Relaxed structures: Na4Au2CSe

In Na4Au2CSe, one Se atom in 4 was replaced by P or Te. All runs used one cell of 32 atoms, in which the atoms and the lattice relaxed.

Na4Au2CSe (Amm2), relaxed in PBEsol (VASP):
{"group": "Amm2", "cell": {"a": 5.675, "b": 8.58, "c": 6.614}, "sites": [["Au", "4c", 0.2443, 0, 0.5426], ["C", "2a", 0, 0, 0.7655], ["Na", "4d", 0, 0.174, 0.1162], ["Na", "4e", 0.5, 0.1886, 0.8545], ["Se", "2b", 0.5, 0, 0.2078]]}

P substituting for Se in Na4Au2CSe (Amm2), 1 in 4, relaxed in PBEsol (VASP):
{"group": "Fmm2", "cell": {"a": 12.378, "b": 17.175, "c": 12.438}, "sites": [["Au", "8d", 0.1166, 0, 0.4881], ["Au", "8d", 0.1525, 0, 0.9741], ["Au", "16e", 0.1359, 0.2486, 0.2321], ["C", "8b", 0.25, 0.25, 0.1173], ["C", "8d", 0.2221, 0, 0.3668], ["Na", "8c", 0, 0.0856, 0.3067], ["Na", "8c", 0, 0.0959, 0.8427], ["Na", "8c", 0, 0.1527, 0.5801], ["Na", "8c", 0, 0.1613, 0.075], ["Na", "16e", 0.2369, 0.1613, 0.443], ["Na", "16e", 0.2488, 0.0867, 0.1914], ["P", "4a", 0, 0, 0.0922], ["Se", "4a", 0, 0, 0.6633], ["Se", "8c", 0, 0.2438, 0.3885]]}

Te substituting for Se in Na4Au2CSe (Amm2), 1 in 4, relaxed in PBEsol (VASP):
{"group": "Fmm2", "cell": {"a": 12.649, "b": 17.443, "c": 12.394}, "sites": [["Au", "8d", 0.1134, 0, 0.0035], ["Au", "8d", 0.1704, 0, 0.555], ["Au", "16e", 0.1378, 0.2492, 0.2665], ["C", "8b", 0.25, 0.25, 0.3811], ["C", "8d", 0.1957, 0, 0.1421], ["Na", "8c", 0, 0.0853, 0.1855], ["Na", "8c", 0, 0.0991, 0.6548], ["Na", "8c", 0, 0.1502, 0.9164], ["Na", "8c", 0, 0.1721, 0.4215], ["Na", "16e", 0.2299, 0.1625, 0.0542], ["Na", "16e", 0.2492, 0.0888, 0.8046], ["Se", "4a", 0, 0, 0.8301], ["Se", "8c", 0, 0.2421, 0.1136], ["Te", "4a", 0, 0, 0.4217]]}
